Relaxed structures: AuSnBi

In AuSnBi, every Au atom was replaced by Cu, Ag or In. Each began in the structure of AuSnBi, and the atoms and the lattice relaxed within its symmetry.

AuSnBi (Fddd), unstable to distortion according to a learned potential, relaxed in PBEsol (VASP):
{"group": "Fddd", "origin": 2, "cell": {"a": 5.741, "b": 9.581, "c": 21.378}, "sites": [["Au", "16g", 0.125, 0.125, 0.5063], ["Bi", "16f", 0.125, 0.3008, 0.625], ["Sn", "16g", 0.125, 0.125, 0.0462]]}

AgSnBi (Fddd), held on the lattice of AuSnBi, relaxed in PBEsol (VASP):
{"group": "Fddd", "origin": 2, "cell": {"a": 5.741, "b": 9.581, "c": 21.378}, "sites": [["Ag", "16g", 0.125, 0.125, 0.5054], ["Bi", "16f", 0.125, 0.3004, 0.625], ["Sn", "16g", 0.125, 0.125, 0.0463]]}
